Relaxed structures: HfVSnS6

In HfVSnS6, the spins of the V atoms were started parallel, alternating in sign from one plane of V to the next, or absent. The atoms, the lattice and the sizes of the moments relaxed in each state.

HfVSnS6 (started in P3m1), spins alternating (10-10) planes, relaxed in rev-vdW-DF2 (VASP):
{"group": "Cm", "cell": {"a": 6.144, "b": 3.527, "c": 17.252, "beta": 90.16}, "sites": [["Hf", "2a", 0.499, 0.5, 0.327], ["S", "2a", 0.1635, 0.5, 0.077], ["S", "2a", 0.1668, 0.5, 0.4133], ["S", "2a", 0.1689, 0.5, 0.7612], ["S", "2a", 0.3311, 0, 0.2407], ["S", "2a", 0.3335, 0, 0.5833], ["S", "2a", 0.3357, 0, 0.9246], ["Sn", "2a", 0.0011, 0, 0.6722], ["V", "2a", 0.0004, 0, 0.0007]]}

HfVSnS6 (P3m1), no spin, relaxed in rev-vdW-DF2 (VASP):
{"group": "P3m1", "cell": {"a": 3.523, "c": 17.298}, "sites": [["Hf", "1a", 0, 0, 0.673], ["S", "1b", "1/3", "2/3", 0.076], ["S", "1b", "1/3", "2/3", 0.4167], ["S", "1b", "1/3", "2/3", 0.7594], ["S", "1c", "2/3", "1/3", 0.2387], ["S", "1c", "2/3", "1/3", 0.5866], ["S", "1c", "2/3", "1/3", 0.9226], ["Sn", "1a", 0, 0, 0.3277], ["V", "1a", 0, 0, 0.9994]]}
